Trigonal WNbCSi from first principles

WNbCSi was derived from WMoCSi (P3m1; itself made from MoC by substitution) by replacing Mo by Nb.

Method
Structure relaxed by PBEsol in a DFT program. Relaxed separately: the machine-learned potential PET-MAD-S 1.6.

Computing times, on virtual CPUs of a shared Intel Xeon (Granite Rapids) server
Method | k-points | One run
PBEsol | 14×14×6 | 36 s on 1 CPU
r2SCAN | 14×14×6 | 32 s on 1 CPU
PET-MAD-S 1.6 | n/a | under 1 s on 1 CPU
One run is the wall time to compute the 4-atom cell from scratch, at fixed geometry with those k-points, plus any analysis of its bands, orbitals and charges, which differs between methods.

In a related crystal, the resistivity from phonons at 300 K (mean over directions) still moved with denser meshes of phonons and over the Fermi surface. The formation energy's elemental references include diamond-cubic C. The plasma energy is the unscreened one, from the bands' slopes on the Fermi surface, which was sampled on a fine grid of its own, and not on the k-mesh. It is not the plasmon's energy, which is shifted by transitions between bands. Among metals that have been measured, Drude fits to optical data mostly come within 10% of such values for simple and noble metals. They are up to about 40% lower for transition metals and their compounds, and lower still for strongly correlated ones. The mean over directions is a root mean square. Spin-orbit coupling can matter with W: in tests on metals with 5d elements, it lowered the plasma energy by 5% typically and 17% at most. The resistivity is only the part that phonons cause in a perfect, ordered crystal, by the Boltzmann equation with harmonic phonons and no thermal expansion. In tests, half of 39 compounds measured 1.2 to 2 times PBEsol's, in part from their defects. A third measured more, carbides often several times as much, and a few somewhat less. Spin-orbit coupling is left out, and can matter with W: in tests with Ta, W, Re, Ir and Pt, leaving it out put the resistivity 4 to 36% low. With a mean free path under about 3 nm a real metal's resistivity begins to saturate. That is left out, and may be why PBEsol puts titanium's and vanadium's about 25% high. The mean over directions is the inverse of the mean conductivity, and is near a polycrystal's value.

Structure
The crystal is trigonal (P3m1). Its primitive cell in fractional coordinates:
a, b, c = 2.972, 2.972, 6.795 Å; α, β, γ = 90°, 90°, 120°
C 0.3333 0.6667 0.2403
Si 0.3333 0.6667 0.7598
Nb 0 0 0.4573
W 0 0 0.0426

Properties
Property | PBEsol | PET-MAD-S 1.6
Formation energy (eV/atom) | −0.205 | −0.287
Volume per atom (Å³) | 12.99 | 13.14
Resistivity from phonons at 300 K (mean over directions), in μΩ cm | 74.8 | n/a
Drude plasma energy (mean over directions), in eV | 3.89 | n/a

It has no band gap in PBEsol, and the states at the Fermi level are mainly W d and Nb d.

Stability
At 0 K, PBEsol finds no imaginary vibration in a supercell of 72 atoms.